SnGeSiSe6 (P2)

SnGeSiSe6 was built from SnGeSiO6 (P2; itself made from SiO2 by substitution) by replacing O by Se.

How was it computed?
VASP relaxed the cell in PBEsol, with PBE PAW potentials (Si, Ge_d, Se, Sn_d), a 520 eV cutoff, Gaussian smearing of 0.02 eV. That geometry also served for the hybrid HSE06@PBE (GPAW) and SCAN (VASP). A copy was also relaxed with the machine-learned potential SevenNet-0.

Computing times, on virtual CPUs of a shared server
Method | k-points | One run
PBEsol (VASP) | 5×4×4 | not given
SCAN (VASP) | 5×4×4 | not given
HSE06@PBE (GPAW) | 3×2×3 | 3.2 min on 4 CPUs
SevenNet-0 | n/a | under 1 s on 1 CPU
One run is the wall time to compute the 9-atom cell from scratch, at fixed geometry with those k-points, plus any analysis of its bands, orbitals and charges, which differs between methods.

Where are the atoms?
The crystal is monoclinic (P2). Its primitive cell in POSCAR format:
SnGeSiSe6
1.0
6.9595 0 0.1389
0 7.5923 0
-3.3609 0 5.9488
Se Si Ge Sn
6 1 1 1
Direct
0.858 0.4848 0.6878
0.1646 0.1743 0.8297
0.6972 0.842 0.8586
0.142 0.4848 0.3122
0.8354 0.1743 0.1703
0.3028 0.842 0.1414
0 0.3286 0.5
0.5 0.0072 0
0.5 0.6622 0.5

Si has 4 Se at 2.29 to 2.30 Å; Sn has 4 Se at 2.56 to 2.58 Å; Ge has 4 Se at 2.38 to 2.42 Å.

What is known of its stability?
At 0 K, SevenNet-0 finds it unstable, with imaginary vibration at the zone centre (down to 40i cm⁻¹).

What does the calculation predict?
Property | Method and value
Band gap (eV) | PBEsol gives 0.32, HSE06@PBE gives 1.05, SCAN gives 0.61
Formation energy (eV/atom) | PBEsol gives −0.088, SevenNet-0 gives −0.137
Volume per atom (Å³) | PBEsol gives 35.32, SevenNet-0 gives 37.63
Harmonic-mean electron mass (m_e) | PBEsol gives 0.082
Harmonic-mean hole mass (m_e) | PBEsol gives 0.25

In PBEsol the gap is direct; the valence edge is mainly Se p.